Relaxed structures: TiNb3CN3

One point defect at a time was put into TiNb3CN3: C vacancy; N vacancy; Nb-on-Ti antisite. The perfect cell has 32 atoms. Its lattice was held, and the atoms relaxed.

TiNb3CN3 (Pm-3m), relaxed in PBEsol:
{"group": "Pm-3m", "cell": {"a": 4.363}, "sites": [["C", "1a", 0, 0, 0], ["N", "3c", 0, 0.5, 0.5], ["Nb", "3d", 0, 0, 0.5], ["Ti", "1b", 0.5, 0.5, 0.5]]}

A neutral C vacancy in TiNb3CN3 (Pm-3m), 32-atom cell, relaxed in r2SCAN:
{"group": "Im-3m", "cell": {"a": 8.785}, "sites": [["C", "6b", 0, 0, 0.5], ["N", "24h", 0, 0.2497, 0.2497], ["Nb", "12d", 0, 0.25, 0.5], ["Nb", "12e", 0, 0, 0.2412], ["Ti", "8c", 0.25, 0.25, 0.25]]}

A neutral C vacancy in TiNb3CN3 (Pm-3m), 32-atom cell, relaxed in PBEsol:
{"group": "Im-3m", "cell": {"a": 8.725}, "sites": [["C", "6b", 0, 0, 0.5], ["N", "24h", 0, 0.2495, 0.2495], ["Nb", "12d", 0, 0.25, 0.5], ["Nb", "12e", 0, 0, 0.249], ["Ti", "8c", 0.25, 0.25, 0.25]]}

A neutral N vacancy in TiNb3CN3 (Pm-3m), 32-atom cell, relaxed in r2SCAN:
{"group": "I4/mmm", "cell": {"a": 8.785, "c": 8.785}, "sites": [["C", "8h", 0.2496, 0.2496, 0], ["N", "2a", 0, 0, 0], ["N", "4c", 0, 0.5, 0], ["N", "16n", 0, 0.2505, 0.2496], ["Nb", "8f", 0.25, 0.25, 0.25], ["Nb", "8i", 0, 0.2528, 0], ["Nb", "8j", 0, 0.2408, 0.5], ["Ti", "4d", 0, 0.5, 0.25], ["Ti", "4e", 0, 0, 0.2554]]}

A neutral N vacancy in TiNb3CN3 (Pm-3m), 32-atom cell, relaxed in PBEsol:
{"group": "I4/mmm", "cell": {"a": 8.725, "c": 8.725}, "sites": [["C", "8h", 0.2496, 0.2496, 0.5], ["N", "2a", 0, 0, 0], ["N", "4c", 0, 0.5, 0], ["N", "16n", 0, 0.2502, 0.2498], ["Nb", "8f", 0.25, 0.25, 0.25], ["Nb", "8i", 0, 0.2511, 0], ["Nb", "8j", 0, 0.2481, 0.5], ["Ti", "4d", 0, 0.5, 0.25], ["Ti", "4e", 0, 0, 0.2478]]}

A neutral Nb-on-Ti antisite in TiNb3CN3 (Pm-3m), 32-atom cell, relaxed in r2SCAN:
{"group": "Im-3m", "cell": {"a": 8.785}, "sites": [["C", "8c", 0.25, 0.25, 0.25], ["N", "12d", 0, 0.25, 0.5], ["N", "12e", 0, 0, 0.2565], ["Nb", "2a", 0, 0, 0], ["Nb", "24h", 0, 0.2512, 0.2512], ["Ti", "6b", 0, 0, 0.5]]}

A neutral Nb-on-Ti antisite in TiNb3CN3 (Pm-3m), 32-atom cell, relaxed in PBEsol:
{"group": "Im-3m", "cell": {"a": 8.725}, "sites": [["C", "8c", 0.25, 0.25, 0.25], ["N", "12d", 0, 0.25, 0.5], ["N", "12e", 0, 0, 0.2559], ["Nb", "2a", 0, 0, 0], ["Nb", "24h", 0, 0.2511, 0.2511], ["Ti", "6b", 0, 0, 0.5]]}
